Computed properties of Y3Co2Sn3 (C2/m)

The starting structure is a calculated one from the Alexandria database (agm002263261).

Method
The geometry is from r2SCAN (our DFT code, 500 eV cutoff) under symmetry constraints. Single-point runs followed with the hybrid HSE06 (our DFT code). Values from PBEsol (our DFT code) and the machine-learned potential MACE-MPA-0 follow a separate relaxation.

Computing times, on virtual CPUs of a shared AMD EPYC server
Method | k-points | One run
r2SCAN (our DFT code) | 9×8×9 | 2.1 min on 2 CPUs
r2SCAN (VASP) | 9×8×9 | not given
PBEsol (our DFT code) | 9×8×9 | 74 s on 2 CPUs
r2SCAN (our DFT code, second run) | 9×8×9 | 86 s on 2 CPUs
HSE06 (our DFT code) | 9×8×9 | 2.6 min on 16 CPUs
HSE12s (our DFT code) | 9×8×9 | 1.7 min on 16 CPUs
MACE-MPA-0 | n/a | under 1 s on 1 CPU
One run is the wall time to compute the 8-atom cell from scratch, at fixed geometry with those k-points, plus any analysis of its bands, orbitals and charges, which differs between methods.

The properties listed below are for a state with no moment on Co. HSE06 tends to make a metal's bands too wide and its moments too large, so a GGA is often nearer to measurement. The density of states is a broadened average over interpolated bands, and can be 20% or more from the value at the Fermi level itself.

Properties
Formation energy (eV/atom): r2SCAN gives −0.483, PBEsol gives −0.569, MACE-MPA-0 gives −0.517
Volume per atom (Å³): r2SCAN gives 22.25, PBEsol gives 21.55, MACE-MPA-0 gives 22.43
Bulk modulus (GPa): PBEsol gives 82, MACE-MPA-0 gives 73
Density of states at E_F (states/eV per atom): r2SCAN gives 0.59, HSE06 gives 0.46, PBEsol gives 0.65
Shear modulus (GPa): PBEsol gives 37, MACE-MPA-0 gives 32
Debye temperature from elasticity (K): PBEsol gives 272, MACE-MPA-0 gives 254
Highest phonon at Γ (cm⁻¹): PBEsol gives 263, MACE-MPA-0 gives 236

It has no band gap in r2SCAN, and the states at the Fermi level are mainly Y d and Co d. It has none in HSE06 or HSE12s either.

Stability
At 0 K, PBEsol finds no imaginary vibration at the zone centre.

Structure
The crystal is monoclinic (C2/m). Its primitive cell in POSCAR format:
Y3Co2Sn3
1.0
0 4.3542 0
-0.8821 0 4.9623
8.2358 -2.1771 0.0084
Co Y Sn
2 3 3
Direct
0.2192 0.1121 0.4384
0.7808 0.8879 0.5616
0 0 0
0.1687 0.5878 0.3375
0.8313 0.4122 0.6625
0.5 0.5 0
0.3573 0.9288 0.7146
0.6427 0.0712 0.2854